Computed properties of Hf3RhCo2 (Cmmm)

The starting structure is a calculated one from the Alexandria database (agm005791476).

The geometry is from r2SCAN (VASP, 450 eV cutoff) under symmetry constraints. Values from PBEsol (VASP) and the machine-learned potential SevenNet-l3i5 follow a separate relaxation.

Computing times, on virtual CPUs of a shared Intel Xeon server
Method | k-points | One run
r2SCAN (VASP) | 8×8×11 | 7.6 min on 8 CPUs
PBEsol (VASP) | 8×8×11 | 2.7 min on 2 CPUs
SevenNet-l3i5 | n/a | under 1 s on 1 CPU
One run is the wall time to compute the 6-atom cell from scratch, at fixed geometry with those k-points, plus any analysis of its bands, orbitals and charges, which differs between methods.

The properties listed below are for a state with no moment on Co. The density of states is a broadened average over interpolated bands, and can be 20% or more from the value at the Fermi level itself.

data_Hf3RhCo2
_symmetry_space_group_name_H-M 'Cmmm'
_symmetry_Int_Tables_number 65
_cell_length_a 4.491
_cell_length_b 13.392
_cell_length_c 3.172
_cell_angle_alpha 90
_cell_angle_beta 90
_cell_angle_gamma 90
loop_
_atom_site_label
_atom_site_fract_x
_atom_site_fract_y
_atom_site_fract_z
Co1 0 0.1659 0.5
Rh1 0 0.5 0.5
Hf1 0 0 0
Hf2 0 0.328 0

Formation energy (eV/atom): r2SCAN gives −0.481, PBEsol gives −0.544, SevenNet-l3i5 gives −0.566
Volume per atom (Å³): r2SCAN gives 15.90, PBEsol gives 15.59, SevenNet-l3i5 gives 16.34
Density of states at E_F (states/eV per atom): r2SCAN gives 1.02, PBEsol gives 1.03

It has no band gap in r2SCAN, and the states at the Fermi level are mainly Co d and Hf d.

At 0 K, SevenNet-l3i5 finds it unstable, with imaginary vibration at the zone centre (down to 47i cm⁻¹).